Relaxed structures: LaYPd5Ga2

One point defect at a time was put into LaYPd5Ga2: La-on-Y antisite; Pd interstitial. The perfect cell has 36 atoms. Its lattice was held, and the atoms relaxed.

A neutral La-on-Y antisite in LaYPd5Ga2 (P4/mmm), 36-atom cell, relaxed in r2SCAN:
{"group": "I4/mmm", "cell": {"a": 8.511, "c": 18.41}, "sites": [["Ga", "16m", 0.2483, 0.2483, 0.4321], ["La", "2a", 0, 0, 0], ["La", "4d", 0, 0.5, 0.25], ["La", "4e", 0, 0, 0.2495], ["Pd", "8f", 0.25, 0.25, 0.25], ["Pd", "16n", 0, 0.2496, 0.3641], ["Pd", "16n", 0, 0.2527, 0.1358], ["Y", "2b", 0, 0, 0.5], ["Y", "4c", 0, 0.5, 0]]}

A neutral La-on-Y antisite in LaYPd5Ga2 (P4/mmm), 36-atom cell, relaxed in PBEsol:
{"group": "I4/mmm", "cell": {"a": 8.398, "c": 18.362}, "sites": [["Ga", "16m", 0.2483, 0.2483, 0.4327], ["La", "2a", 0, 0, 0], ["La", "4d", 0, 0.5, 0.25], ["La", "4e", 0, 0, 0.2497], ["Pd", "8f", 0.25, 0.25, 0.25], ["Pd", "16n", 0, 0.25, 0.3632], ["Pd", "16n", 0, 0.2519, 0.1368], ["Y", "2b", 0, 0, 0.5], ["Y", "4c", 0, 0.5, 0]]}

A neutral Pd interstitial in LaYPd5Ga2 (P4/mmm), 36-atom cell, relaxed in r2SCAN:
37
Lattice="0 8.5109 0 -8.5109 0 0 4.2554 4.2554 9.2048" pbc="T T T"
La -0.003 0.011 0.019
La -0.003 4.244 0.019
Pd -6.37 6.383 0.031
Pd -2.148 6.383 0.031
Pd -4.259 2.128 1.931
Pd -0.003 2.128 2.109
Pd -6.394 4.263 2.096
Pd -2.123 4.264 2.096
Pd -4.259 6.383 2.124
Pd -0.004 6.383 2.077
Pd -6.394 8.503 2.096
Pd -2.123 8.503 2.096
Ga -6.397 2.128 3.303
Ga -2.119 2.128 3.302
Ga -6.454 6.383 3.352
Ga -2.065 6.383 3.352
Y -0.003 4.213 4.608
Y -4.26 4.677 4.612
Y -4.26 8.089 4.612
Y -0.003 8.554 4.608
Pd -4.257 10.639 4.608
Ga -2.063 6.383 5.867
Ga 2.056 6.383 5.867
Ga -2.119 10.639 5.915
Ga 2.114 10.639 5.914
Pd -2.123 4.263 7.122
Pd 2.117 4.263 7.121
Pd -4.259 6.383 7.096
Pd -0.004 6.383 7.143
Pd -2.123 8.503 7.122
Pd 2.117 8.503 7.121
Pd -0.003 10.639 7.109
Pd -4.259 10.639 7.286
Pd -2.148 6.383 9.187
Pd 2.141 6.383 9.187
La -0.003 8.523 9.2
La -0.003 12.754 9.2

A neutral Pd interstitial in LaYPd5Ga2 (P4/mmm), 36-atom cell, relaxed in PBEsol:
37
Lattice="0 8.3984 0 -8.3984 0 0 4.1992 4.1992 9.1811" pbc="T T T"
La -0.003 0.009 0.008
La -4.202 4.208 0.005
La -0.003 4.19 0.008
Pd -6.286 6.299 0.029
Pd -2.119 6.299 0.029
La -4.202 8.39 0.005
Pd -4.202 2.1 1.937
Pd -0.003 6.299 2.04
Pd -0.004 2.1 2.067
Pd -6.309 4.208 2.073
Pd -2.096 4.208 2.073
Pd -4.202 6.299 2.11
Pd -6.309 8.39 2.073
Pd -2.096 8.39 2.073
Ga -6.33 2.1 3.309
Ga -2.076 2.1 3.31
Ga -6.382 6.299 3.354
Ga -2.022 6.299 3.354
Y -0.003 4.147 4.599
Y -4.202 4.626 4.594
Y -4.202 7.972 4.594
Y -0.003 8.45 4.599
Pd -4.204 10.498 4.598
Ga -2.024 6.299 5.84
Ga 2.018 6.299 5.839
Ga -2.077 10.498 5.886
Ga 2.069 10.498 5.887
Pd -2.095 4.208 7.122
Pd 2.089 4.208 7.122
Pd -4.202 6.299 7.084
Pd -2.095 8.39 7.122
Pd 2.089 8.389 7.122
Pd -0.004 10.498 7.128
Pd -0.003 6.299 7.153
Pd -4.202 10.498 7.259
Pd -2.118 6.299 9.166
Pd 2.112 6.299 9.166
